Ag3AuSe2 (R-3m)

Ag3AuSe2 was derived from Ag3AuO2 (R-3m; itself a constructed crystal) by replacing O by Se.

We optimised the atoms and lattice with plane-wave HSE06 in VASP, keeping the symmetry. For comparison we relaxed it with r2SCAN (VASP) and the machine-learned potential MACE-MPA-0.

Computing times, on virtual CPUs of a shared Intel Xeon server
Method | k-points | One run
HSE06 (VASP) | 3×3×3 | 6.6 min on 2 CPUs
r2SCAN (VASP) | 4×4×4 | 1.7 min on 1 CPU
MS1 (VASP) | 4×4×4 | 79 s on 1 CPU
LAK (VASP) | 4×4×4 | 3 min on 1 CPU
HSEsol (VASP) | 2×2×2 | 92 s on 1 CPU
MACE-MPA-0 | n/a | under 1 s on 1 CPU
One run is the wall time to compute the 6-atom cell from scratch, at fixed geometry with those k-points, plus any analysis of its bands, orbitals and charges, which differs between methods. Semilocal runs correct the energies, forces and stresses of HSE06 (VASP) for a coarse k-mesh, and a single run's time leaves them out.

A machine-learned potential finds that this structure, once disturbed, distorts and gains at least 45 meV per atom. The HSE06 k-mesh is coarse, which can put its gap about 0.05 eV off.

Property | HSE06 | r2SCAN | MACE-MPA-0
Band gap (eV) | 2.40 | 1.70 | n/a
Formation energy (eV/atom) | −0.134 | −0.018 | −0.002
Volume per atom (Å³) | 30.08 | 29.02 | 30.49
Harmonic-mean electron mass (m_e) | n/a | 0.408 | n/a

In HSE06 the gap is direct; the valence edge is mainly Ag d and Ag s; the conduction edge is mainly Ag s, Se s, Ag d and Au d. Local-orbital LDA in the program SIESTA disagrees on the formation energy, giving 0.375 eV/atom. PBEsol in the program Quantum ESPRESSO disagrees on the formation energy, giving 0.135 eV/atom.

A sample of this composition has been made, with a cell that fits I4132 (“Mössbauer spectroscopy of the Ag-Au chalcogenides petzite, fischesserite and uytenbogaardtite”, 1992).

At 0 K, PBEsol in the program Quantum ESPRESSO finds it unstable, with imaginary vibration at the zone centre (down to 32i cm⁻¹).

The crystal is trigonal (R-3m). Its primitive cell in fractional coordinates:
a, b, c = 5.668, 5.668, 5.668 Å; α, β, γ = 94.36°, 94.36°, 94.36°
Se 0.2339 0.2339 0.2339
Se 0.7661 0.7661 0.7661
Ag 0 0 0.5
Ag 0.5 0 0
Ag 0 0.5 0
Au 0.5 0.5 0.5